Relaxed structures: Y3Co3In

In Y3Co3In, one In atom in 6 was replaced by Ga, Cd or Sn. All runs used one cell of 42 atoms, in which the atoms and the lattice relaxed.

Y3Co3In (Cmcm), spin-polarized, relaxed in r2SCAN:
{"group": "Cmcm", "cell": {"a": 4.301, "b": 10.115, "c": 13.088}, "sites": [["Co", "4c", 0, 0.2904, 0.75], ["Co", "8f", 0, 0.4054, 0.606], ["In", "4a", 0, 0, 0], ["Y", "4c", 0, 0.0113, 0.25], ["Y", "8f", 0, 0.2966, 0.103]]}

Y3Co3In (Cmcm), spin-polarized, relaxed in PBEsol:
{"group": "Cmcm", "cell": {"a": 4.218, "b": 9.839, "c": 12.917}, "sites": [["Co", "4c", 0, 0.2905, 0.75], ["Co", "8f", 0, 0.4057, 0.6033], ["In", "4a", 0, 0, 0], ["Y", "4c", 0, 0.0074, 0.25], ["Y", "8f", 0, 0.2977, 0.1042]]}

Y3Co3In (Cmcm), spin-polarized, relaxed in r2SCAN+rVV10:
{"group": "Cmcm", "cell": {"a": 4.29, "b": 10.047, "c": 13.018}, "sites": [["Co", "4c", 0, 0.2904, 0.75], ["Co", "8f", 0, 0.406, 0.6055], ["In", "4a", 0, 0, 0], ["Y", "4c", 0, 0.0106, 0.25], ["Y", "8f", 0, 0.2968, 0.1031]]}

Ga substituting for In in Y3Co3In (Cmcm), 1 in 6, spin-polarized, relaxed in r2SCAN:
{"group": "C2/m", "cell": {"a": 10.114, "b": 12.902, "c": 13.007, "beta": 91.55}, "sites": [["Co", "4i", 0.0903, 0.5, 0.3962], ["Co", "4i", 0.0928, 0.5, 0.1084], ["Co", "4i", 0.2062, 0.5, 0.2537], ["Co", "8j", 0.0746, 0.1611, 0.0829], ["Co", "8j", 0.0921, 0.1666, 0.3875], ["Co", "8j", 0.1914, 0.1662, 0.2365], ["Ga", "2a", 0, 0, 0], ["In", "2c", 0, 0, 0.5], ["In", "4g", 0, 0.3394, 0], ["In", "4h", 0, 0.332, 0.5], ["Y", "4i", 0.0035, 0, 0.245], ["Y", "4i", 0.2095, 0.5, 0.6047], ["Y", "4i", 0.2136, 0.5, 0.901], ["Y", "8j", 0.0032, 0.3344, 0.2495], ["Y", "8j", 0.2061, 0.1672, 0.6029], ["Y", "8j", 0.212, 0.1683, 0.8919]]}

Ga substituting for In in Y3Co3In (Cmcm), 1 in 6, spin-polarized, relaxed in PBEsol:
{"group": "C2/m", "cell": {"a": 9.833, "b": 12.588, "c": 12.876, "beta": 90.15}, "sites": [["Co", "4i", 0.0934, 0.5, 0.3971], ["Co", "4i", 0.094, 0.5, 0.103], ["Co", "4i", 0.2084, 0.5, 0.2504], ["Co", "8j", 0.0881, 0.1594, 0.0974], ["Co", "8j", 0.0944, 0.1665, 0.3943], ["Co", "8j", 0.2064, 0.1671, 0.2457], ["Ga", "2a", 0, 0, 0], ["In", "2c", 0, 0, 0.5], ["In", "4g", 0, 0.3328, 0], ["In", "4h", 0, 0.3328, 0.5], ["Y", "4i", 0.006, 0, 0.2473], ["Y", "4i", 0.2037, 0.5, 0.6054], ["Y", "4i", 0.2059, 0.5, 0.8979], ["Y", "8j", 0.0065, 0.3333, 0.2492], ["Y", "8j", 0.2016, 0.1648, 0.8964], ["Y", "8j", 0.2031, 0.1665, 0.6045]]}

Cd substituting for In in Y3Co3In (Cmcm), 1 in 6, spin-polarized, relaxed in r2SCAN:
{"group": "C2/m", "cell": {"a": 10.094, "b": 12.937, "c": 13.048, "beta": 90.19}, "sites": [["Cd", "2a", 0, 0, 0], ["Co", "4i", 0.095, 0.5, 0.6063], ["Co", "4i", 0.0965, 0.5, 0.894], ["Co", "4i", 0.2121, 0.5, 0.7503], ["Co", "8j", 0.0945, 0.1668, 0.6059], ["Co", "8j", 0.0948, 0.1679, 0.8945], ["Co", "8j", 0.21, 0.1662, 0.7504], ["In", "2c", 0, 0, 0.5], ["In", "4g", 0, 0.3345, 0], ["In", "4h", 0, 0.3334, 0.5], ["Y", "4i", 0.0117, 0, 0.7502], ["Y", "4i", 0.2031, 0.5, 0.3969], ["Y", "4i", 0.2032, 0.5, 0.1031], ["Y", "8j", 0.0118, 0.3339, 0.7499], ["Y", "8j", 0.2025, 0.1672, 0.1024], ["Y", "8j", 0.2026, 0.1668, 0.3967]]}

Cd substituting for In in Y3Co3In (Cmcm), 1 in 6, spin-polarized, relaxed in PBEsol:
{"group": "C2/m", "cell": {"a": 9.828, "b": 12.645, "c": 12.922, "beta": 90.12}, "sites": [["Cd", "2a", 0, 0, 0], ["Co", "4i", 0.0946, 0.5, 0.6032], ["Co", "4i", 0.0954, 0.5, 0.8971], ["Co", "4i", 0.21, 0.5, 0.7501], ["Co", "8j", 0.0946, 0.1665, 0.6033], ["Co", "8j", 0.0949, 0.1685, 0.8962], ["Co", "8j", 0.2102, 0.1665, 0.75], ["In", "2c", 0, 0, 0.5], ["In", "4g", 0, 0.334, 0], ["In", "4h", 0, 0.3332, 0.5], ["Y", "4i", 0.0078, 0, 0.7504], ["Y", "4i", 0.202, 0.5, 0.3957], ["Y", "4i", 0.203, 0.5, 0.1044], ["Y", "8j", 0.0079, 0.3332, 0.7502], ["Y", "8j", 0.201, 0.1663, 0.1035], ["Y", "8j", 0.2021, 0.1666, 0.3956]]}

Sn substituting for In in Y3Co3In (Cmcm), 1 in 6, spin-polarized, relaxed in r2SCAN:
{"group": "C2/m", "cell": {"a": 10.122, "b": 12.871, "c": 13.11, "beta": 90.21}, "sites": [["Co", "4i", 0.0923, 0.5, 0.1061], ["Co", "4i", 0.0928, 0.5, 0.3953], ["Co", "4i", 0.206, 0.5, 0.2509], ["Co", "8j", 0.0946, 0.1663, 0.394], ["Co", "8j", 0.0949, 0.1652, 0.1062], ["Co", "8j", 0.2093, 0.1673, 0.2504], ["In", "2c", 0, 0, 0.5], ["In", "4g", 0, 0.3324, 0], ["In", "4h", 0, 0.3326, 0.5], ["Sn", "2a", 0, 0, 0], ["Y", "4i", 0.0107, 0, 0.2493], ["Y", "4i", 0.2034, 0.5, 0.8972], ["Y", "4i", 0.2037, 0.5, 0.6031], ["Y", "8j", 0.0106, 0.3324, 0.2498], ["Y", "8j", 0.2039, 0.1654, 0.8966], ["Y", "8j", 0.2043, 0.1661, 0.6028]]}

Sn substituting for In in Y3Co3In (Cmcm), 1 in 6, spin-polarized, relaxed in PBEsol:
{"group": "C2/m", "cell": {"a": 9.856, "b": 12.64, "c": 12.913, "beta": 90.15}, "sites": [["Co", "4i", 0.0915, 0.5, 0.1039], ["Co", "4i", 0.0932, 0.5, 0.397], ["Co", "4i", 0.207, 0.5, 0.2504], ["Co", "8j", 0.0944, 0.1666, 0.3965], ["Co", "8j", 0.0945, 0.1654, 0.1032], ["Co", "8j", 0.2094, 0.1669, 0.2501], ["In", "2c", 0, 0, 0.5], ["In", "4g", 0, 0.3325, 0], ["In", "4h", 0, 0.333, 0.5], ["Sn", "2a", 0, 0, 0], ["Y", "4i", 0.007, 0, 0.2494], ["Y", "4i", 0.2025, 0.5, 0.6043], ["Y", "4i", 0.2027, 0.5, 0.8963], ["Y", "8j", 0.0067, 0.3327, 0.2499], ["Y", "8j", 0.2029, 0.1664, 0.6042], ["Y", "8j", 0.2035, 0.1656, 0.8957]]}

Sn substituting for In in Y3Co3In (Cmcm), 1 in 6, spin-polarized, relaxed in r2SCAN+rVV10:
{"group": "C2/m", "cell": {"a": 10.058, "b": 12.836, "c": 13.041, "beta": 90.2}, "sites": [["Co", "4i", 0.0919, 0.5, 0.1056], ["Co", "4i", 0.0924, 0.5, 0.3957], ["Co", "4i", 0.2063, 0.5, 0.2509], ["Co", "8j", 0.0942, 0.1663, 0.3944], ["Co", "8j", 0.0946, 0.1653, 0.1058], ["Co", "8j", 0.2096, 0.1672, 0.2504], ["In", "2c", 0, 0, 0.5], ["In", "4g", 0, 0.3324, 0], ["In", "4h", 0, 0.3326, 0.5], ["Sn", "2a", 0, 0, 0], ["Y", "4i", 0.01, 0, 0.2494], ["Y", "4i", 0.2032, 0.5, 0.897], ["Y", "4i", 0.2035, 0.5, 0.6032], ["Y", "8j", 0.01, 0.3325, 0.2499], ["Y", "8j", 0.2038, 0.1654, 0.8965], ["Y", "8j", 0.204, 0.1662, 0.603]]}
